Computed properties of Sr4As (Pm-3m)

Sr4As was modelled from Ba4As (Pm-3m) by replacing Ba by Sr.

How was it computed?
Structure relaxed by r2SCAN in our DFT code. Relaxed separately: the hybrid HSE06 (our DFT code).

Computing times, on virtual CPUs of a shared AMD EPYC server
Method | k-points | One run
r2SCAN (our DFT code) | 6×6×6 | 24 s on 1 CPU
LAK (VASP) | 6×6×6 | not given
HSE06 (our DFT code) | 5×5×5 | 44 s on 2 CPUs
HISS+SOC (our DFT code) | 5×5×5 | 1.7 min on 8 CPUs
One run is the wall time to compute the 5-atom cell from scratch, at fixed geometry with those k-points, plus any analysis of its bands, orbitals and charges, which differs between methods.

The plasma energy is the unscreened one, from the bands' slopes on the Fermi surface, which was sampled on a fine grid of its own, and not on the k-mesh. It is not the plasmon's energy, which is shifted by transitions between bands. Among metals that have been measured, Drude fits to optical data mostly come within 10% of such values for simple and noble metals. They are up to about 40% lower for transition metals and their compounds, and lower still for strongly correlated ones. The product ρλ of resistivity and mean free path follows from the Fermi surface alone, which was sampled on a fine grid of its own, and not on the k-mesh. It assumes one mean free path λ for all electrons, and gives neither ρ nor λ by itself. The smaller it is, the less resistivity a thin film's or wire's surfaces add. As a guide to real films it is rough: among metals that have been measured, fits to resistivity against thickness match it for some, and are larger for most, at times tenfold. HSE06 tends to make a metal's bands too wide and its moments too large, so a GGA is often nearer to measurement.

Where are the atoms?
The crystal is cubic (Pm-3m). Its primitive cell in fractional coordinates:
a, b, c = 6.198, 6.198, 6.198 Å; α, β, γ = 90°, 90°, 90°
As 0.5 0.5 0.5
Sr 0 0 0
Sr 0 0.5 0.5
Sr 0.5 0 0.5
Sr 0.5 0.5 0

What is known of its stability?
At 0 K, r2SCAN finds no imaginary vibration in a supercell of 40 atoms.

What does the calculation predict?
Property | r2SCAN | HSE06
Formation energy (eV/atom) | −0.576 | −0.538
Volume per atom (Å³) | 47.61 | 47.70
Drude plasma energy (mean over directions), in eV | 1.92 | n/a
Resistivity times mean free path, ρλ (mean over directions), in 10⁻¹⁶ Ω m² | 26.6 | n/a

It has no band gap in r2SCAN, and the states at the Fermi level are mainly Sr d, Sr s and Sr p. It has none in HSE06 or HISS+SOC either. Local-orbital WC in the program SIESTA disagrees on the volume per atom, giving 43.39 Å³. LDA in the program Quantum ESPRESSO disagrees on the volume per atom, giving 43.46 Å³.